Relaxed structures: ThGeTe

The amount of Sn in ThGeTe was varied, by putting it in place of one Ge atom in cells of 30 and 12 atoms. In each cell the atoms and the lattice relaxed.

Sn substituting for Ge in ThGeTe (I4/mmm), 10% Sn, relaxed in r2SCAN:
{"group": "C2/m", "cell": {"a": 13.366, "b": 18.462, "c": 9.462, "beta": 134.61}, "sites": [["Ge", "2b", 0, 0.5, 0], ["Ge", "4i", 0.1029, 0.5, 0.4048], ["Ge", "4i", 0.1099, 0, 0.4118], ["Ge", "4i", 0.1938, 0.5, 0.7854], ["Ge", "4i", 0.2009, 0, 0.7997], ["Sn", "2a", 0, 0, 0], ["Te", "4h", 0, 0.3096, 0.5], ["Te", "8j", 0.1, 0.1884, 0.8996], ["Te", "8j", 0.1984, 0.3119, 0.296], ["Th", "4h", 0, 0.121, 0.5], ["Th", "8j", 0.1004, 0.3788, 0.899], ["Th", "8j", 0.204, 0.1264, 0.3067]]}

Sn substituting for Ge in ThGeTe (I4/mmm), 10% Sn, relaxed in PBEsol:
{"group": "C2/m", "cell": {"a": 13.187, "b": 18.115, "c": 9.336, "beta": 134.56}, "sites": [["Ge", "2b", 0, 0.5, 0], ["Ge", "4i", 0.1015, 0.5, 0.4019], ["Ge", "4i", 0.1088, 0, 0.4119], ["Ge", "4i", 0.1928, 0.5, 0.7859], ["Ge", "4i", 0.2001, 0, 0.8011], ["Sn", "2a", 0, 0, 0], ["Te", "4h", 0, 0.309, 0.5], ["Te", "8j", 0.0998, 0.1888, 0.9], ["Te", "8j", 0.1985, 0.3116, 0.2959], ["Th", "4h", 0, 0.1228, 0.5], ["Th", "8j", 0.1005, 0.3769, 0.899], ["Th", "8j", 0.2043, 0.1272, 0.3071]]}

Sn substituting for Ge in ThGeTe (I4/mmm), 25% Sn, relaxed in r2SCAN:
{"group": "C2/m", "cell": {"a": 6.037, "b": 18.46, "c": 6.038, "beta": 91.39}, "sites": [["Ge", "2a", 0, 0, 0], ["Ge", "2c", 0, 0, 0.5], ["Ge", "2d", 0, 0.5, 0.5], ["Sn", "2b", 0, 0.5, 0], ["Te", "8j", 0.2456, 0.3112, 0.2472], ["Th", "8j", 0.2437, 0.125, 0.256]]}

Sn substituting for Ge in ThGeTe (I4/mmm), 25% Sn, relaxed in PBEsol:
{"group": "C2/m", "cell": {"a": 5.957, "b": 18.15, "c": 5.958, "beta": 91.53}, "sites": [["Ge", "2a", 0, 0, 0], ["Ge", "2c", 0, 0, 0.5], ["Ge", "2d", 0, 0.5, 0.5], ["Sn", "2b", 0, 0.5, 0], ["Te", "8j", 0.2449, 0.3109, 0.2464], ["Th", "8j", 0.2433, 0.1263, 0.2563]]}
